HfTaRu2Ge2 (P21/c)

HfTaRu2Ge2 was built from HfRuGe (P-62m) by relaxing it anew from a structure of space group Pnma, then making a 2 + 2 superlattice of Hf and Ta (010) planes.

How was it computed?
r2SCAN: meta-GGA DFT (our DFT code), gave the structure
HSE06: hybrid DFT (our DFT code), relaxed for itself
PBEsol: plane-wave DFT (our DFT code), relaxed for itself
PET-OMAD-S: machine-learned potential, relaxed for itself

Computing times, on virtual CPUs of a shared AMD EPYC server
Method | k-points | One run
r2SCAN (our DFT code) | 5×5×4 | 2.5 min on 2 CPUs
r2SCAN (VASP) | 5×5×4 | not given
PBEsol (our DFT code) | 5×5×4 | 88 s on 2 CPUs
r2SCAN+SOC (our DFT code) | 5×5×4 | 3.7 min on 8 CPUs
HSE06 (our DFT code) | 5×5×4 | 90 s on 16 CPUs
HISS (our DFT code) | 5×5×4 | 1.8 min on 16 CPUs
PET-OMAD-S | n/a | under 1 s on 1 CPU
One run is the wall time to compute the 24-atom cell from scratch, at fixed geometry with those k-points, plus any analysis of its bands, orbitals and charges, which differs between methods.

HSE06 tends to make a metal's bands too wide and its moments too large, so a GGA is often nearer to measurement. The density of states is a broadened average over interpolated bands, and can be 20% or more from the value at the Fermi level itself.

Where are the atoms?
data_HfTaRu2Ge2
_symmetry_space_group_name_H-M 'P21/c'
_symmetry_Int_Tables_number 14
_cell_length_a 8.021
_cell_length_b 7.446
_cell_length_c 6.358
_cell_angle_alpha 90
_cell_angle_beta 90.13
_cell_angle_gamma 90
loop_
_atom_site_label
_atom_site_fract_x
_atom_site_fract_y
_atom_site_fract_z
Ge1 0.3799 0.3772 0.2352
Ge2 0.1285 0.8839 0.2739
Ru1 0.3785 0.0609 0.351
Ru2 0.1299 0.5624 0.1622
Ta1 0.6259 0.1898 0.0231
Hf1 0.1251 0.1935 0.0192

What is known of its stability?
At 0 K, PET-OMAD-S finds no imaginary vibration in a supercell of 48 atoms.

What does the calculation predict?
Property | r2SCAN | HSE06 | PBEsol | PET-OMAD-S
Formation energy (eV/atom) | −0.579 | −0.697 | −0.572 | −0.581
Volume per atom (Å³) | 15.82 | 15.78 | 15.59 | 15.57
Bulk modulus (GPa) | n/a | n/a | n/a | 201
Density of states within 0.4 eV of E_F (states/eV per atom) | 0.46 | 0.34 | 0.52 | n/a

It has no band gap in r2SCAN, and the states at the Fermi level are mainly Ru d and Ta d. It has none in HSE06 or HISS either.